Relaxed structures: TiCo2Al

In TiCo2Al, every Al atom was replaced by Ga, Nb, Ag or Ta. Each began in the structure of TiCo2Al, and the atoms and the lattice relaxed within its symmetry.

TiCo2Al (P4/mmm), spin-polarized, relaxed in rSCAN (VASP):
{"group": "P4/mmm", "cell": {"a": 4.099, "c": 2.914}, "sites": [["Al", "1c", 0.5, 0.5, 0], ["Co", "2e", 0, 0.5, 0.5], ["Ti", "1a", 0, 0, 0]]}

TiCo2Ta (P4/mmm), spin-polarized, not the ground state, relaxed in PBEsol (VASP) (doubtful):
{"group": "P4/mmm", "cell": {"a": 4.256, "c": 2.94}, "sites": [["Co", "2e", 0, 0.5, 0.5], ["Ta", "1c", 0.5, 0.5, 0], ["Ti", "1a", 0, 0, 0]]}

TiCo2Ta (P4/mmm), spin-polarized, not the ground state, relaxed in rSCAN (VASP) (doubtful):
{"group": "P4/mmm", "cell": {"a": 4.28, "c": 3.03}, "sites": [["Co", "2e", 0, 0.5, 0.5], ["Ta", "1c", 0.5, 0.5, 0], ["Ti", "1a", 0, 0, 0]]}

TiCo2Ga (P4/mmm), held on the lattice of TiCo2Al, spin-polarized, relaxed in PBEsol (VASP):
{"group": "P4/mmm", "cell": {"a": 4.059, "c": 2.896}, "sites": [["Co", "2e", 0, 0.5, 0.5], ["Ga", "1c", 0.5, 0.5, 0], ["Ti", "1a", 0, 0, 0]]}
